PrCo4B (P6/mmm)

The starting structure is Materials Project mp-11610.

Method
VASP relaxed the atoms and the lattice in PBE, with PBE PAW potentials (B, Co, Pr_3), a 520 eV cutoff, Gaussian smearing of 0.1 eV and 6×6×4 k-points along the computed cell's own vectors. The spins are collinear and spin–orbit coupling is left out, so no moment has an orbital part. An atom's moment is the part within a sphere round it, so the atoms' moments needn't add up to the cell's. In a test, such moments on V to Ni lay typically 0.2 to 0.4 μB from measured ordered moments. In a test, a search of spin orders like the one below ended with antiparallel spins for three in four known antiferromagnets, and with parallel ones for seven in eight ferromagnets.

Computing times, on virtual CPUs of a shared server
Method | k-points | Work | Runs | Total CPU time
PBE (VASP) | 6×6×4 | 1 cell of 12 atoms, relaxed | 6 | 7 h
A total includes any relaxation, mostly from another method's geometry, and further runs for band edges, spin states, other properties or references, whose cells and meshes can differ.

The 4f electrons of Pr are frozen in the core, as in Pr³⁺, so no computed moment includes theirs. By Hund's rules the free ion has 3.2 μB, from spin and orbit together, and a crystal's field can lower that. The PBE formation energy is against the pure elements, each relaxed by the same method, and has no fitted corrections. In a test on known compounds, such values lay typically 0.05 eV per atom from measured enthalpies, and over 0.18 in one case of ten. It doesn't show whether the crystal is stable against other compounds.

Results
Property | Method and value
Net spin moment of the 12-atom cell, without the 4f electrons of Pr | PBE gives 7.32 μB
Formation energy | PBE gives −0.193 eV/atom
Volume | PBE gives 12.92 Å³ per atom

In PBE the state given has parallel spins, and no gap or one of under 0.1 eV. Its spins started with sizes of 2.5 μB on Co. The crystal was first relaxed from a start with parallel spins, and two other patterns of signs were then tried at that geometry. The first state is the one given. The nearest other had antiparallel spins that cancel, and lay 24 meV per atom of Co above it. An order that wasn't tried may lie lower. The relaxation kept the symmetry of the atoms and their starting spins. Any distortions of under 0.02 Å were then averaged out.

Structure
The crystal is hexagonal, P6/mmm (No. 191), with a = 5.123 Å, c = 6.821 Å. These and the sites are of the conventional cell, and the computed one has 12 atoms.

Element | Site | Position | Spin moment in PBE, without the 4f electrons of Pr (μB)
B | 2d | 1/3, 2/3, 1/2 | −0.04
Co | 6i | 0, 1/2, 0.2898 | 0.78
Co | 2c | 1/3, 2/3, 0 | 1.68
Pr | 1b | 0, 0, 1/2 | −0.13
Pr | 1a | 0, 0, 0 | −0.14

Experiment
The measured lattice constant a is 5.118 Å (Zlotea et al., 2002), while PBE gives 5.123 Å. The measured lattice constant c is 6.888 Å (Zlotea et al., 2002), while PBE gives 6.821 Å.